Relaxed structures: Nb8Ru

Films of Nb8Ru with (101) faces were cut to different thicknesses. Each has the bulk's composition, and bare surfaces. Indices refer to the conventional cell of the ordered crystal (I4/mmm). On the cubic axes of the simpler crystal in which Nb and Ru aren't told apart, (101) is of the type {310}. The in-plane lattice was held at the bulk's, and all atoms relaxed.

The (101) surface of Nb8Ru (I4/mmm), 6.1 Å film, relaxed in r2SCAN:
18
Lattice="7.116 -0.0002 0 -0.3744 7.1062 0 0 0 18.1402" pbc="T T F"
Nb 4.142 2.821 6.622
Nb 1.662 0.603 6.659
Nb 6.227 5.415 6.659
Nb 1.522 3.071 7.484
Nb 3.755 5.424 7.484
Ru 6.456 0.626 7.624
Nb 3.762 0.946 8.517
Nb 5.995 3.299 8.517
Nb 1.113 5.695 8.536
Nb 1.108 1.185 9.623
Nb 3.383 3.541 9.605
Nb 5.617 5.937 9.623
Ru 5.531 1.504 10.516
Nb 0.741 3.812 10.657
Nb 2.973 6.166 10.657
Nb 3.208 1.528 11.481
Nb 5.385 3.822 11.481
Nb 0.354 6.415 11.519

The (101) surface of Nb8Ru (I4/mmm), 6.1 Å film, relaxed in PBEsol:
18
Lattice="7.0551 0 0 -0.3711 7.0453 0 0 0 18.1402" pbc="T T F"
Nb 4.114 2.79 6.65
Nb 1.664 0.591 6.674
Nb 6.181 5.353 6.674
Nb 1.514 3.04 7.499
Nb 3.728 5.373 7.499
Ru 6.394 0.627 7.626
Nb 3.733 0.934 8.531
Nb 5.947 3.268 8.531
Nb 1.102 5.648 8.539
Nb 1.096 1.178 9.609
Nb 3.356 3.509 9.602
Nb 5.565 5.889 9.609
Ru 5.49 1.485 10.514
Nb 0.729 3.784 10.641
Nb 2.943 6.118 10.641
Nb 3.165 1.521 11.467
Nb 5.332 3.805 11.467
Nb 0.344 6.367 11.49

The (101) surface of Nb8Ru (I4/mmm), 9.2 Å film, relaxed in r2SCAN:
27
Lattice="7.116 -0.0002 0 -0.3744 7.1062 0 0 0 21.2102" pbc="T T F"
Nb 4.266 2.704 6.631
Nb 1.716 0.561 6.666
Nb 6.272 5.362 6.666
Nb 1.576 3.037 7.456
Nb 3.792 5.373 7.456
Ru 6.461 0.621 7.627
Nb 3.787 0.942 8.549
Nb 6 3.275 8.549
Nb 1.137 5.672 8.456
Nb 3.384 3.54 9.526
Nb 1.069 1.176 9.573
Nb 5.623 5.977 9.573
Ru 5.619 1.42 10.605
Nb 0.743 3.781 10.605
Nb 3.005 6.166 10.605
Nb 3.053 1.665 11.637
Nb 5.24 3.969 11.637
Nb 0.363 6.406 11.684
Nb 0.335 1.899 12.662
Nb 4.863 6.672 12.662
Nb 2.611 4.274 12.754
Ru 4.777 2.219 13.583
Nb -0.044 4.574 13.755
Nb 2.172 6.91 13.755
Nb 2.405 2.28 14.544
Nb 4.591 4.584 14.544
Nb 6.972 0.136 14.579

The (101) surface of Nb8Ru (I4/mmm), 9.2 Å film, relaxed in PBEsol:
27
Lattice="7.0551 0 0 -0.3711 7.0453 0 0 0 21.2102" pbc="T T F"
Nb 1.704 0.549 6.689
Nb 4.211 2.698 6.666
Nb 6.226 5.315 6.689
Nb 1.553 3.014 7.486
Nb 3.756 5.336 7.486
Ru 6.397 0.624 7.64
Nb 1.123 5.628 8.485
Nb 3.753 0.933 8.561
Nb 5.95 3.249 8.561
Nb 3.359 3.507 9.54
Nb 1.065 1.169 9.579
Nb 5.572 5.92 9.579
Ru 5.571 1.408 10.605
Nb 0.734 3.747 10.605
Nb 2.981 6.115 10.605
Nb 3.022 1.647 11.631
Nb 5.198 3.941 11.631
Nb 0.356 6.355 11.67
Nb 0.334 1.884 12.649
Nb 4.821 6.613 12.649
Nb 2.593 4.233 12.725
Ru 4.745 2.192 13.57
Nb -0.04 4.526 13.724
Nb 2.162 6.847 13.724
Nb 6.93 0.118 14.545
Nb 2.382 2.268 14.521
Nb 4.545 4.547 14.521

The (101) surface of Nb8Ru (I4/mmm), 12.3 Å film, relaxed in r2SCAN:
36
Lattice="7.116 -0.0002 0 -0.3744 7.1062 0 0 0 24.2802" pbc="T T F"
Nb 1.722 0.549 6.644
Nb 4.274 2.696 6.63
Nb 6.284 5.358 6.644
Nb 1.582 3.024 7.432
Nb 3.805 5.367 7.432
Ru 6.466 0.616 7.632
Nb 1.151 5.659 8.436
Nb 3.791 0.927 8.525
Nb 6.015 3.272 8.525
Nb 3.411 3.515 9.519
Nb 1.089 1.163 9.564
Nb 5.637 5.957 9.564
Ru 5.616 1.423 10.645
Nb 0.754 3.767 10.585
Nb 3.02 6.154 10.585
Nb 3.046 1.666 11.642
Nb 5.238 3.976 11.642
Nb 0.375 6.395 11.634
Nb 0.327 1.885 12.638
Nb 2.624 4.262 12.646
Nb 4.877 6.68 12.638
Ru 4.873 2.128 13.635
Nb -0.021 4.502 13.695
Nb 2.244 6.89 13.695
Nb 2.284 2.387 14.717
Nb 4.478 4.699 14.717
Nb 7.078 0.035 14.761
Nb 4.474 0.279 15.755
Nb 6.698 2.624 15.755
Nb 1.848 4.998 15.844
Ru 4.023 2.934 16.648
Nb 1.791 0.527 16.848
Nb 6.31 5.289 16.848
Nb 1.652 3.002 17.637
Nb 3.831 5.299 17.637
Nb 6.215 0.854 17.65

The (101) surface of Nb8Ru (I4/mmm), 12.3 Å film, relaxed in PBEsol:
36
Lattice="7.0551 0 0 -0.3711 7.0453 0 0 0 24.2802" pbc="T T F"
Nb 1.711 0.54 6.684
Nb 4.22 2.69 6.676
Nb 6.234 5.309 6.684
Nb 1.56 3.005 7.476
Nb 3.766 5.329 7.476
Ru 6.402 0.62 7.655
Nb 1.136 5.616 8.483
Nb 3.755 0.92 8.554
Nb 5.962 3.247 8.554
Nb 3.382 3.484 9.545
Nb 1.081 1.158 9.58
Nb 5.585 5.905 9.58
Nb 0.745 3.734 10.6
Nb 2.995 6.105 10.6
Ru 5.568 1.411 10.654
Nb 3.016 1.649 11.643
Nb 5.195 3.947 11.643
Nb 0.369 6.343 11.638
Nb 0.329 1.871 12.637
Nb 2.604 4.222 12.642
Nb 4.833 6.619 12.637
Ru 4.832 2.109 13.626
Nb -0.021 4.461 13.681
Nb 2.228 6.832 13.681
Nb 7.017 0.036 14.735
Nb 2.264 2.363 14.7
Nb 4.444 4.66 14.7
Nb 4.437 0.274 15.727
Nb 6.644 2.6 15.727
Nb 1.838 4.95 15.797
Ru 3.998 2.9 16.625
Nb 1.784 0.516 16.804
Nb 6.263 5.236 16.804
Nb 6.179 0.831 17.605
Nb 1.634 2.98 17.596
Nb 3.794 5.257 17.596
